Relaxed structures: BaMgHg2Al2

In BaMgHg2Al2, every Mg atom was replaced by Ca or Sc. Each began in the structure of BaMgHg2Al2, and the atoms and the lattice relaxed within its symmetry.

BaMgHg2Al2 (P-3m1), relaxed in AM05 (VASP):
{"group": "P-3m1", "cell": {"a": 4.619, "c": 7.918}, "sites": [["Al", "2d", "1/3", "2/3", 0.6969], ["Ba", "1a", 0, 0, 0], ["Hg", "2d", "1/3", "2/3", 0.3073], ["Mg", "1b", 0, 0, 0.5]]}

BaMgHg2Al2 (P-3m1), relaxed in BEEF-vdW (VASP):
{"group": "P-3m1", "cell": {"a": 4.733, "c": 8.033}, "sites": [["Al", "2d", "1/3", "2/3", 0.699], ["Ba", "1a", 0, 0, 0], ["Hg", "2d", "1/3", "2/3", 0.3042], ["Mg", "1b", 0, 0, 0.5]]}

BaMgHg2Al2 (P-3m1), relaxed in SCAN (VASP):
{"group": "P-3m1", "cell": {"a": 4.574, "c": 8.024}, "sites": [["Al", "2d", "1/3", "2/3", 0.687], ["Ba", "1a", 0, 0, 0], ["Hg", "2d", "1/3", "2/3", 0.3095], ["Mg", "1b", 0, 0, 0.5]]}

BaCaHg2Al2 (P-3m1), relaxed in PBEsol (our DFT code):
{"group": "P-3m1", "cell": {"a": 4.742, "c": 8.016}, "sites": [["Al", "2d", "1/3", "2/3", 0.6972], ["Ba", "1a", 0, 0, 0], ["Ca", "1b", 0, 0, 0.5], ["Hg", "2d", "1/3", "2/3", 0.3015]]}

BaCaHg2Al2 (P-3m1), relaxed in BEEF-vdW (VASP):
{"group": "P-3m1", "cell": {"a": 4.863, "c": 8.198}, "sites": [["Al", "2d", "1/3", "2/3", 0.7017], ["Ba", "1a", 0, 0, 0], ["Ca", "1b", 0, 0, 0.5], ["Hg", "2d", "1/3", "2/3", 0.2986]]}

BaCaHg2Al2 (P-3m1), relaxed in SCAN (VASP):
{"group": "P-3m1", "cell": {"a": 4.733, "c": 8.087}, "sites": [["Al", "2d", "1/3", "2/3", 0.6911], ["Ba", "1a", 0, 0, 0], ["Ca", "1b", 0, 0, 0.5], ["Hg", "2d", "1/3", "2/3", 0.3037]]}

BaCaHg2Al2 (P-3m1), relaxed in HSE06 (our DFT code):
{"group": "P-3m1", "cell": {"a": 4.797, "c": 8.172}, "sites": [["Al", "2d", "1/3", "2/3", 0.6979], ["Ba", "1a", 0, 0, 0], ["Ca", "1b", 0, 0, 0.5], ["Hg", "2d", "1/3", "2/3", 0.3003]]}

BaScHg2Al2 (P-3m1), relaxed in PBEsol (our DFT code):
{"group": "P-3m1", "cell": {"a": 4.597, "c": 8.008}, "sites": [["Al", "2d", "1/3", "2/3", 0.6851], ["Ba", "1a", 0, 0, 0], ["Hg", "2d", "1/3", "2/3", 0.3119], ["Sc", "1b", 0, 0, 0.5]]}

BaScHg2Al2 (P-3m1), relaxed in AM05 (VASP):
{"group": "P-3m1", "cell": {"a": 4.606, "c": 8.02}, "sites": [["Al", "2d", "1/3", "2/3", 0.683], ["Ba", "1a", 0, 0, 0], ["Hg", "2d", "1/3", "2/3", 0.3111], ["Sc", "1b", 0, 0, 0.5]]}

BaScHg2Al2 (P-3m1), relaxed in BEEF-vdW (VASP):
{"group": "P-3m1", "cell": {"a": 4.702, "c": 8.131}, "sites": [["Al", "2d", "1/3", "2/3", 0.6839], ["Ba", "1a", 0, 0, 0], ["Hg", "2d", "1/3", "2/3", 0.3076], ["Sc", "1b", 0, 0, 0.5]]}

BaScHg2Al2 (P-3m1), relaxed in SCAN (VASP):
{"group": "P-3m1", "cell": {"a": 4.58, "c": 8.106}, "sites": [["Al", "2d", "1/3", "2/3", 0.6774], ["Ba", "1a", 0, 0, 0], ["Hg", "2d", "1/3", "2/3", 0.311], ["Sc", "1b", 0, 0, 0.5]]}

BaScHg2Al2 (P-3m1), relaxed in HSE06 (our DFT code):
{"group": "P-3m1", "cell": {"a": 4.638, "c": 8.138}, "sites": [["Al", "2d", "1/3", "2/3", 0.6831], ["Ba", "1a", 0, 0, 0], ["Hg", "2d", "1/3", "2/3", 0.3127], ["Sc", "1b", 0, 0, 0.5]]}
